Relaxed structures: Ge3Si

In Ge3Si, every Si atom was replaced by C or Sn. Each began in the structure of Ge3Si, and the atoms and the lattice relaxed within its symmetry.

Ge3Si (P3m1), relaxed in r2SCAN (our DFT code):
{"group": "P3m1", "cell": {"a": 3.959, "c": 13.01}, "sites": [["Ge", "1a", 0, 0, 0.4045], ["Ge", "1a", 0, 0, 0.5924], ["Ge", "1a", 0, 0, 0.9114], ["Ge", "1b", "1/3", "2/3", 0.3393], ["Ge", "1c", "2/3", "1/3", 0.6569], ["Ge", "1c", "2/3", "1/3", 0.8466], ["Si", "1a", 0, 0, 0.096], ["Si", "1b", "1/3", "2/3", 0.1529]]}

Ge3Si (P3m1), relaxed in BEEF-vdW (VASP):
{"group": "P3m1", "cell": {"a": 4.019, "c": 13.227}, "sites": [["Ge", "1a", 0, 0, 0.4034], ["Ge", "1a", 0, 0, 0.592], ["Ge", "1a", 0, 0, 0.9131], ["Ge", "1b", "1/3", "2/3", 0.3377], ["Ge", "1c", "2/3", "1/3", 0.6573], ["Ge", "1c", "2/3", "1/3", 0.8476], ["Si", "1a", 0, 0, 0.0967], ["Si", "1b", "1/3", "2/3", 0.152]]}

Ge3Si (P3m1), relaxed in WC (GPAW):
{"group": "P3m1", "cell": {"a": 3.964, "c": 13.027}, "sites": [["Ge", "1a", 0, 0, 0.4042], ["Ge", "1a", 0, 0, 0.5923], ["Ge", "1a", 0, 0, 0.9118], ["Ge", "1b", "1/3", "2/3", 0.3389], ["Ge", "1c", "2/3", "1/3", 0.657], ["Ge", "1c", "2/3", "1/3", 0.8468], ["Si", "1a", 0, 0, 0.0965], ["Si", "1b", "1/3", "2/3", 0.1524]]}

Ge3C (P3m1), unstable to distortion according to a learned potential, relaxed in r2SCAN (our DFT code):
{"group": "P3m1", "cell": {"a": 3.779, "c": 12.064}, "sites": [["C", "1a", 0, 0, 0.1055], ["C", "1b", "1/3", "2/3", 0.1422], ["Ge", "1a", 0, 0, 0.3854], ["Ge", "1a", 0, 0, 0.5858], ["Ge", "1a", 0, 0, 0.945], ["Ge", "1b", "1/3", "2/3", 0.3055], ["Ge", "1c", "2/3", "1/3", 0.6646], ["Ge", "1c", "2/3", "1/3", 0.8661]]}

Ge3C (P3m1), unstable to distortion according to a learned potential, relaxed in PBEsol (our DFT code):
{"group": "P3m1", "cell": {"a": 3.751, "c": 12.102}, "sites": [["C", "1a", 0, 0, 0.1077], ["C", "1b", "1/3", "2/3", 0.1402], ["Ge", "1a", 0, 0, 0.3853], ["Ge", "1a", 0, 0, 0.5846], ["Ge", "1a", 0, 0, 0.9479], ["Ge", "1b", "1/3", "2/3", 0.3025], ["Ge", "1c", "2/3", "1/3", 0.6657], ["Ge", "1c", "2/3", "1/3", 0.866]]}

Ge3Sn (P3m1), relaxed in r2SCAN (our DFT code):
{"group": "P3m1", "cell": {"a": 4.155, "c": 13.816}, "sites": [["Ge", "1a", 0, 0, 0.4182], ["Ge", "1a", 0, 0, 0.5964], ["Ge", "1a", 0, 0, 0.8883], ["Ge", "1b", "1/3", "2/3", 0.3629], ["Ge", "1c", "2/3", "1/3", 0.652], ["Ge", "1c", "2/3", "1/3", 0.8326], ["Sn", "1a", 0, 0, 0.0786], ["Sn", "1b", "1/3", "2/3", 0.171]]}

Ge3Sn (P3m1), relaxed in PBEsol (our DFT code):
{"group": "P3m1", "cell": {"a": 4.138, "c": 13.829}, "sites": [["Ge", "1a", 0, 0, 0.4189], ["Ge", "1a", 0, 0, 0.5969], ["Ge", "1a", 0, 0, 0.887], ["Ge", "1b", "1/3", "2/3", 0.3639], ["Ge", "1c", "2/3", "1/3", 0.6519], ["Ge", "1c", "2/3", "1/3", 0.8321], ["Sn", "1a", 0, 0, 0.0769], ["Sn", "1b", "1/3", "2/3", 0.1725]]}

Ge3Sn (P3m1), relaxed in BEEF-vdW (VASP):
{"group": "P3m1", "cell": {"a": 4.245, "c": 14.125}, "sites": [["Ge", "1a", 0, 0, 0.4188], ["Ge", "1a", 0, 0, 0.5967], ["Ge", "1a", 0, 0, 0.8877], ["Ge", "1b", "1/3", "2/3", 0.3635], ["Ge", "1c", "2/3", "1/3", 0.6516], ["Ge", "1c", "2/3", "1/3", 0.8324], ["Sn", "1a", 0, 0, 0.078], ["Sn", "1b", "1/3", "2/3", 0.1713]]}

Ge3Sn (P3m1), relaxed in WC (GPAW):
{"group": "P3m1", "cell": {"a": 4.142, "c": 13.827}, "sites": [["Ge", "1a", 0, 0, 0.4185], ["Ge", "1a", 0, 0, 0.5967], ["Ge", "1a", 0, 0, 0.8877], ["Ge", "1b", "1/3", "2/3", 0.3633], ["Ge", "1c", "2/3", "1/3", 0.652], ["Ge", "1c", "2/3", "1/3", 0.8325], ["Sn", "1a", 0, 0, 0.0774], ["Sn", "1b", "1/3", "2/3", 0.172]]}
